Crystal record: NaFeMo2O8 (C2/c)

The starting structure is Materials Project mp-1190931.

VASP relaxed the atoms and the lattice in PBE+U, with PBE PAW potentials (O, Na_pv, Fe_pv, Mo_pv), a 520 eV cutoff, Gaussian smearing of 0.05 eV, U = 5.3 eV on Fe d, U = 4.38 eV on Mo d and 5×5×2 k-points along the computed cell's own vectors. r2SCAN was run once at that geometry, with no U, from the same starting spins. The spins are collinear and spin–orbit coupling is left out, so no moment has an orbital part. An atom's moment is the part within a sphere round it, so the atoms' moments needn't add up to the cell's. In a test, such moments on V to Ni lay typically 0.2 to 0.4 μB from measured ordered moments. In a test, a search of spin orders like the one below ended with antiparallel spins for three in four known antiferromagnets, and with parallel ones for seven in eight ferromagnets.

Computing times, on virtual CPUs of a shared Intel Xeon server
Method | k-points | Work | Runs | Total CPU time
PBE+U (VASP) | 5×5×2 | 1 cell of 24 atoms, relaxed | 4 | 2.1 h
r2SCAN (VASP) | 5×5×2 | 1 cell of 24 atoms, fixed geometry | 1 | 77 min
A total includes any relaxation, mostly from another method's geometry, and further runs for band edges, spin states, other properties or references, whose cells and meshes can differ.

The PBE+U formation energy is against the pure elements, each relaxed by the same method but with no U on Fe or Mo. It includes the fitted corrections of Wang et al. (2021) that the Materials Project uses: −0.687 eV for each O, −2.256 eV for each Fe and −3.202 eV for each Mo. In a test on known compounds, such values lay typically 0.05 eV per atom from measured enthalpies, and over 0.18 in one case of ten. It doesn't show whether the crystal is stable against other compounds.

The crystal is monoclinic, C2/c (No. 15), with a = 9.971 Å, b = 5.377 Å, c = 13.999 Å, β = 90.4°. These and the sites are of the conventional cell, and the computed one has 24 atoms.

Element | Site | Position | Spin moment in PBE+U (μB) | Spin moment in r2SCAN (μB)
O | 8f | 0.0992, 0.3125, 0.4608 | 0.07 | 0.09
O | 8f | 0.1546, 0.0898, 0.0851 | 0.07 | 0.09
O | 8f | 0.4223, 0.3194, 0.1147 | 0.07 | 0.09
O | 8f | 0.1637, 0.4077, 0.2699 | 0.02 | 0.02
Na | 4e | 0, 0.0678, 1/4 | 0.00 | 0.00
Fe | 4a | 0, 0, 0 | 4.34 | 4.16
Mo | 8f | 0.3273, 0.0322, 0.1171 | 0.07 | 0.06

Net spin moment of the 24-atom cell: PBE+U gives 10.00 μB, r2SCAN gives 10.00 μB
Formation energy: PBE+U gives −2.044 eV/atom
Volume: PBE+U gives 15.64 Å³ per atom

In PBE+U the state given has parallel spins, and a gap at the computed k-points. Its spins started with sizes of 5 μB on Fe and 1 μB on Mo. The crystal was first relaxed from a start with parallel spins, and one other pattern of signs was then tried at that geometry. The first state is the one given. The other had antiparallel spins that cancel, and lay within 1 meV per atom of Fe of it, above or below. So small a difference leaves the true order open. The relaxation kept the symmetry of the atoms and their starting spins. Any distortions of under 0.02 Å were then averaged out.